Relaxed structures: TaB2

Films of TaB2 with (11-20) faces were cut to different thicknesses. Each has the bulk's composition, and bare surfaces. The in-plane lattice was held at the bulk's, and all atoms relaxed.

The (11-20) surface of TaB2 (P6/mmm), 4.6 Å film, relaxed in PBEsol (VASP):
9
Lattice="3.2844 0 0 0 5.3511 0 0 0 16.0895" pbc="T T F"
B 1.642 0.879 6.506
B 1.642 4.472 6.506
Ta 0 2.676 6.566
Ta 0 0 8.045
B 1.642 1.784 8.045
B 1.642 3.567 8.045
Ta 0 2.676 9.523
B 1.642 0.879 9.584
B 1.642 4.472 9.584

The (11-20) surface of TaB2 (P6/mmm), 6.2 Å film, relaxed in PBEsol (VASP):
12
Lattice="3.2844 0 0 0 5.3511 0 0 0 17.6342" pbc="T T F"
B 1.642 0.876 6.484
B 1.642 4.476 6.484
Ta 0 2.676 6.583
Ta 0 0 7.989
B 1.642 1.777 8.036
B 1.642 3.575 8.036
B 1.642 0.899 9.599
Ta 0 2.676 9.645
B 1.642 4.452 9.599
Ta 0 0 11.051
B 1.642 1.8 11.15
B 1.642 3.551 11.15

The (11-20) surface of TaB2 (P6/mmm), 7.7 Å film, relaxed in PBEsol (VASP):
15
Lattice="3.2844 0 0 0 5.3511 0 0 0 19.1789" pbc="T T F"
B 1.642 0.872 6.492
B 1.642 4.479 6.492
Ta 0 2.676 6.587
Ta 0 0 8.011
B 1.642 1.78 8.03
B 1.642 3.571 8.03
B 1.642 0.892 9.589
Ta 0 2.676 9.589
B 1.642 4.459 9.589
B 1.642 1.78 11.149
B 1.642 3.571 11.149
Ta 0 0 11.168
Ta 0 2.676 12.592
B 1.642 0.872 12.687
B 1.642 4.479 12.687

The (11-20) surface of TaB2 (P6/mmm), 9.3 Å film, relaxed in PBEsol (VASP):
18
Lattice="3.2844 0 0 0 5.3511 0 0 0 20.7236" pbc="T T F"
B 1.642 0.873 6.492
B 1.642 4.478 6.492
Ta 0 2.676 6.602
Ta 0 0 7.995
B 1.642 1.78 8.031
B 1.642 3.571 8.031
B 1.642 0.893 9.585
Ta 0 2.676 9.598
B 1.642 4.459 9.585
Ta 0 0 11.126
B 1.642 1.783 11.139
B 1.642 3.568 11.139
B 1.642 0.895 12.693
Ta 0 2.676 12.729
B 1.642 4.456 12.693
Ta 0 0 14.122
B 1.642 1.803 14.231
B 1.642 3.548 14.231
